Relaxed structures: MgSiAs2

In MgSiAs2, every Si atom was replaced by Ge or Sn. Each began in the structure of MgSiAs2, and the atoms and the lattice relaxed within its symmetry.

MgSiAs2 (I-42d), relaxed in PBEsol (VASP):
{"group": "I-42d", "cell": {"a": 5.937, "c": 10.616}, "sites": [["As", "8d", 0.2137, 0.75, 0.125], ["Mg", "4b", 0, 0, 0.5], ["Si", "4a", 0, 0, 0]]}

MgSiAs2 (I-42d), relaxed in LDA (ABINIT):
{"group": "I-42d", "cell": {"a": 5.87, "c": 10.541}, "sites": [["As", "8d", 0.2143, 0.75, 0.125], ["Mg", "4b", 0, 0, 0.5], ["Si", "4a", 0, 0, 0]]}

MgSnAs2 (I-42d), relaxed in PBEsol (VASP):
{"group": "I-42d", "cell": {"a": 6.087, "c": 11.903}, "sites": [["As", "8d", 0.2497, 0.75, 0.625], ["Mg", "4b", 0, 0, 0.5], ["Sn", "4a", 0, 0, 0]]}

MgGeAs2 (I-42d), held on the lattice of MgSiAs2, relaxed in PBEsol (VASP):
{"group": "I-42d", "cell": {"a": 5.936, "c": 10.618}, "sites": [["As", "8d", 0.226, 0.75, 0.125], ["Ge", "4a", 0, 0, 0], ["Mg", "4b", 0, 0, 0.5]]}

MgGeAs2 (I-42d), held on the lattice of MgSiAs2, relaxed in LDA (ABINIT):
{"group": "I-42d", "cell": {"a": 5.869, "c": 10.545}, "sites": [["As", "8d", 0.2266, 0.75, 0.125], ["Ge", "4a", 0, 0, 0], ["Mg", "4b", 0, 0, 0.5]]}
